Co3CuAl2 (Cm)

This crystal was built from Co3NiAl2 (Cm; itself made from Al by substitution) by replacing Ni by Cu.

PBEsol: plane-wave DFT, gave the structure
r2SCAN: meta-GGA DFT, relaxed for itself

Computing times, on virtual CPUs of a shared AMD EPYC server
Method | k-points | One run
PBEsol | 15×8×15 | 2.4 min on 2 CPUs
r2SCAN | 15×8×15 | 3 min on 2 CPUs
PBEsol+DMFT (w2dynamics) | 12×12×6 | not given
One run is the wall time to compute the 6-atom cell from scratch, at fixed geometry with those k-points, plus any analysis of its bands, orbitals and charges, which differs between methods. DMFT's k-points and times are for primitive cells, which can have fewer atoms, and one run covers its bands and all the iterations of its loop.

The cell's proportions changed by 26% as it relaxed. The density of states is a broadened average over interpolated bands, and can be 20% or more from the value at the Fermi level itself. Bulk Co3CuAl2 was computed with parallel spins. At its relaxed geometry under PBEsol, the lower of two antiparallel starts ends within 15 meV per magnetic atom, so the true order is left open.

The crystal is monoclinic (Cm). Its primitive cell in fractional coordinates:
a, b, c = 2.869, 5.449, 4.785 Å; α, β, γ = 104.67°, 107.45°, 90°
Al 0.6794 0.8439 0.3588
Al 0.9844 0.472 0.9688
Co 0.3372 0.6668 0.6744
Co 0.6705 0.3498 0.341
Co 0.3249 0.1648 0.6497
Cu 0.0036 0.0027 0.0073

Property | PBEsol | r2SCAN
Formation energy (eV/atom) | −0.189 | n/a
Spin moment per atom (μB) | 0.46 | 0.73
Volume per atom (Å³) | 11.47 | n/a
Density of states at E_F (states/eV per atom) | 0.78 | 0.67

It has no band gap in PBEsol, and the states at the Fermi level are mainly Co d. The hybrid HISS in a DFT program has no result, as it relaxes the crystal to another structure. The hybrid HSE06 in a DFT program has no result, as its relaxation didn't settle in 14 steps. Dynamical mean-field theory (PBEsol+DMFT in w2dynamics; U = 7.3 eV and J = 0.88 eV on Co d) describes the paramagnet at 600 K. Such results depend on U and J. The paramagnet is a Fermi liquid. It has a mass enhancement of 2.0 and unscreened d moments of up to 0.7 μB.